Relaxed structures: InGaS2

In a sheet of InGaS2, every S atom was replaced by O, Se or Te. Each began in the structure of InGaS2, and the atoms and the in-plane lattice relaxed within its symmetry.

A sheet of InGaS2, relaxed in LDA (GPAW):
4
Lattice="0 3.6714 0 -3.1795 -1.8357 0 0 0 17.924" pbc="T T F"
S -1.06 1.836 6.536
In 0 0 7.793
Ga 0 0 10.365
S -2.12 0 11.406

A sheet of InGaS2, relaxed in PBE (CP2K):
4
Lattice="0 3.7749 0 -3.2692 -1.8875 0 0 0 17.924" pbc="T T F"
S -1.09 1.887 6.485
In 0 0 7.754
Ga 0 0 10.416
S -2.179 0 11.444

A sheet of InGaSe2, relaxed in PBEsol (VASP):
4
Lattice="0 3.873 0 -3.3541 -1.9365 0 0 0 18.1817" pbc="T T F"
Se -1.118 1.936 6.557
In 0 0 7.908
Ga 0 0 10.512
Se -2.236 0 11.636

A sheet of InGaTe2, relaxed in PBEsol (VASP):
4
Lattice="0 4.1784 0 -3.6186 -2.0892 0 0 0 18.5758" pbc="T T F"
Te -1.206 2.089 6.668
In 0 0 8.112
Ga 0 0 10.708
Te -2.412 0 11.932

A sheet of InGaTe2, relaxed in LDA (GPAW):
4
Lattice="0 4.1214 0 -3.5693 -2.0607 0 0 0 18.5758" pbc="T T F"
Te -1.19 2.061 6.7
In 0 0 8.129
Ga 0 0 10.687
Te -2.38 0 11.904

A sheet of InGaTe2, relaxed in SCAN (GPAW):
4
Lattice="0 4.191 0 -3.6295 -2.0955 0 0 0 18.5758" pbc="T T F"
Te -1.21 2.096 6.69
In 0 0 8.119
Ga 0 0 10.7
Te -2.42 0 11.911

A sheet of InGaTe2, relaxed in PBE (CP2K):
4
Lattice="0 4.2751 0 -3.7023 -2.1375 0 0 0 18.5758" pbc="T T F"
Te -1.234 2.138 6.632
In 0 0 8.083
Ga 0 0 10.736
Te -2.468 0 11.968
